Crystal record: MgSn2Pb2Se3Te2 (Cm)

MgSn2Pb2Se3Te2 was modelled from MgPb4Se3Te2 (Cm; itself made from PbSe by substitution) by replacing 50% of the Pb by Sn in an ordered pattern.

PBE: plane-wave DFT (VASP), gave the structure
HSE06@PBE: hybrid DFT (GPAW), at the PBE geometry
SevenNet-0: machine-learned potential, relaxed for itself

Computing times, on virtual CPUs of a shared server
Method | k-points | One run
PBE (VASP) | 5×5×4 | not given
mBJ (VASP) | 5×5×4 | not given
HSE06@PBE (GPAW) | 3×3×2 | 2.9 min on 4 CPUs
SevenNet-0 | n/a | under 1 s on 1 CPU
One run is the wall time to compute the 10-atom cell from scratch, at fixed geometry with those k-points, plus any analysis of its bands, orbitals and charges, which differs between methods.

A machine-learned potential finds that this structure, once disturbed, distorts and gains at least 7 meV per atom. Spin-orbit coupling is left out of the properties listed below, though the crystal holds Pb and Te.

The crystal is monoclinic (Cm). Its primitive cell in extended XYZ format, in Å:
10
Lattice="-0.0238 3.1338 -6.8629 -0.0238 -3.1338 -6.8629 -6.9046 0 6.8425" pbc="T T T"
Mg -4.106 0 -1.578
Se -4.125 0 -8.227
Se -1.601 0 -2.689
Se -5.428 0 -3.952
Te -2.918 0 1.188
Te -6.721 0 -0.021
Pb -6.866 0 6.744
Pb -1.453 0 -9.598
Sn -5.509 0 2.902
Sn -2.915 0 -5.479

Mg has 4 Se at 2.72 to 3.14 and 2 Te at 3.01 to 3.04 Å.

At 0 K, SevenNet-0 finds it unstable, with imaginary vibration at the zone centre (down to 102i cm⁻¹).

Property | Method and value
Band gap (eV) | PBE gives 0.42, HSE06@PBE gives 0.70
Formation energy (eV/atom) | PBE gives −0.526, SevenNet-0 gives −0.554
Volume per atom (Å³) | PBE gives 29.80, SevenNet-0 gives 29.63
Harmonic-mean electron mass (m_e) | PBE gives 0.239
Harmonic-mean hole mass (m_e) | PBE gives 0.14

In PBE the gap is indirect; the valence edge is mainly Te p, Sn s and Se p.